Relaxed structures: Fe8Zn

One point defect at a time was put into Fe8Zn: Fe vacancy (14-fold site); Zn-on-Fe antisite (14-fold site); B interstitial. The perfect cell has 27 atoms. Its lattice was held, and the atoms relaxed.

Fe8Zn (I4/mmm), spin-polarized, relaxed in PBEsol:
{"group": "I4/mmm", "cell": {"a": 8.428, "c": 2.823}, "sites": [["Fe", "8h", 0.1706, 0.1706, 0.5], ["Fe", "8i", 0, 0.3338, 0], ["Zn", "2a", 0, 0, 0]]}

A neutral Fe vacancy (14-fold site) in Fe8Zn (I4/mmm), 27-atom cell, spin-polarized, relaxed in PBEsol:
{"group": "Fmm2", "cell": {"a": 8.469, "b": 11.918, "c": 11.918}, "sites": [["Fe", "4a", 0, 0, 0.3336], ["Fe", "8c", 0, 0.168, 0.8326], ["Fe", "8c", 0, 0.168, 0.4998], ["Fe", "8c", 0, 0.1739, 0.1695], ["Fe", "8d", 0.1617, 0, 0.8427], ["Fe", "8d", 0.1617, 0, 0.4972], ["Fe", "16e", 0.1628, 0.1631, 0.9996], ["Fe", "16e", 0.1679, 0.1662, 0.3345], ["Fe", "16e", 0.1697, 0.1686, 0.6659], ["Zn", "4a", 0, 0, 0.67], ["Zn", "8d", 0.1578, 0, 0.1583]]}

A neutral Fe vacancy (14-fold site) in Fe8Zn (I4/mmm), 27-atom cell, spin-polarized, relaxed in r2SCAN:
{"group": "Fmm2", "cell": {"a": 8.861, "b": 12.052, "c": 12.052}, "sites": [["Fe", "4a", 0, 0, 0.3334], ["Fe", "8c", 0, 0.1685, 0.8304], ["Fe", "8c", 0, 0.1702, 0.4994], ["Fe", "8c", 0, 0.1717, 0.169], ["Fe", "8d", 0.1588, 0, 0.499], ["Fe", "8d", 0.16, 0, 0.8437], ["Fe", "16e", 0.1619, 0.1605, 0.9989], ["Fe", "16e", 0.1686, 0.1662, 0.3345], ["Fe", "16e", 0.1695, 0.1679, 0.6647], ["Zn", "4a", 0, 0, 0.6721], ["Zn", "8d", 0.161, 0, 0.1614]]}

A neutral Zn-on-Fe antisite (14-fold site) in Fe8Zn (I4/mmm), 27-atom cell, spin-polarized, relaxed in PBEsol:
{"group": "Fmm2", "cell": {"a": 8.469, "b": 11.918, "c": 11.918}, "sites": [["Fe", "4a", 0, 0, 0.3371], ["Fe", "8c", 0, 0.165, 0.834], ["Fe", "8c", 0, 0.1659, 0.4994], ["Fe", "8c", 0, 0.1714, 0.1657], ["Fe", "8d", 0.1685, 0, 0.4969], ["Fe", "8d", 0.1722, 0, 0.8359], ["Fe", "16e", 0.1656, 0.1668, 0.3329], ["Fe", "16e", 0.1667, 0.1703, 0.667], ["Fe", "16e", 0.1688, 0.1691, 0.9996], ["Zn", "4a", 0, 0, 0.6678], ["Zn", "4a", 0, 0, 0.9984], ["Zn", "8d", 0.1668, 0, 0.1675]]}

A neutral Zn-on-Fe antisite (14-fold site) in Fe8Zn (I4/mmm), 27-atom cell, spin-polarized, relaxed in r2SCAN:
{"group": "Fmm2", "cell": {"a": 8.861, "b": 12.052, "c": 12.052}, "sites": [["Fe", "4a", 0, 0, 0.3372], ["Fe", "8c", 0, 0.1653, 0.8344], ["Fe", "8c", 0, 0.1667, 0.4992], ["Fe", "8c", 0, 0.1707, 0.1654], ["Fe", "8d", 0.1673, 0, 0.4987], ["Fe", "8d", 0.1693, 0, 0.8343], ["Fe", "16e", 0.1657, 0.1672, 0.3329], ["Fe", "16e", 0.1659, 0.169, 0.6666], ["Fe", "16e", 0.1691, 0.1685, 0.9999], ["Zn", "4a", 0, 0, 0.6677], ["Zn", "4a", 0, 0, 0.9989], ["Zn", "8d", 0.1657, 0, 0.1673]]}

A neutral B interstitial in Fe8Zn (I4/mmm), 27-atom cell, spin-polarized, relaxed in PBEsol:
28
Lattice="4.2138 -4.2138 -4.2347 -4.2138 -4.2138 -4.2347 4.2138 4.2138 -4.2347" pbc="T T T"
Zn 4.102 -4.134 -9.958
Fe 6.957 -1.462 -9.852
Fe 4.182 -1.417 -9.888
Fe 0.341 -5.619 -8.469
Fe 2.786 -5.639 -8.469
Fe 5.593 -2.798 -8.469
Fe 2.726 -2.746 -8.469
Fe 2.757 -0.025 -8.469
Fe 5.559 -0.01 -8.469
Fe 6.957 -1.462 -7.087
Fe 4.182 -1.417 -7.051
Fe 1.419 -4.196 -7.02
Zn 4.102 -4.134 -6.981
Fe 1.364 -1.439 -7.049
Fe 4.139 1.333 -7.01
Fe 1.441 1.404 -7.022
Fe -0.075 -2.881 -5.694
Fe 5.633 0.018 -5.685
Fe 5.578 2.775 -5.655
Fe 2.692 -2.739 -5.625
Fe 2.762 -0.016 -5.645
Zn 4.167 -4.182 -4.235
Fe 0.939 -1.439 -4.235
B 2.748 -1.373 -4.235
Fe 4.192 1.373 -4.235
Fe 2.692 -2.739 -2.845
Fe 2.762 -0.016 -2.824
Fe 1.441 1.404 -1.448

A neutral B interstitial in Fe8Zn (I4/mmm), 27-atom cell, spin-polarized, relaxed in r2SCAN:
28
Lattice="4.2609 -4.2609 -4.4303 -4.2609 -4.2609 -4.4303 4.2609 4.2609 -4.4303" pbc="T T T"
Zn 4.149 -4.192 -10.427
Fe 7.042 -1.44 -10.284
Fe 0.352 -5.684 -8.861
Fe 2.806 -5.675 -8.861
Fe 5.634 -2.858 -8.861
Fe 2.788 -2.807 -8.861
Fe 2.796 -0.041 -8.861
Fe 1.367 -1.453 -7.376
Fe 4.225 -1.427 -7.367
Fe 7.042 -1.44 -7.438
Fe 1.438 -4.237 -7.333
Zn 4.149 -4.192 -7.295
Fe 1.468 1.398 -7.34
Fe 4.161 1.367 -7.333
Fe -2.793 -2.863 -5.951
Fe -0.1 -2.894 -5.958
Fe 5.699 0.024 -5.958
Fe -0.036 -5.688 -5.924
Fe 2.734 -2.78 -5.862
Fe 2.79 -0.029 -5.882
Fe 5.628 2.808 -5.915
Fe 1.344 -4.262 -4.43
Zn 4.242 -4.212 -4.43
Fe 0.947 -1.438 -4.43
B 2.782 -1.394 -4.43
Fe 4.233 1.372 -4.43
Fe 2.734 -2.78 -2.999
Fe 2.79 -0.029 -2.978
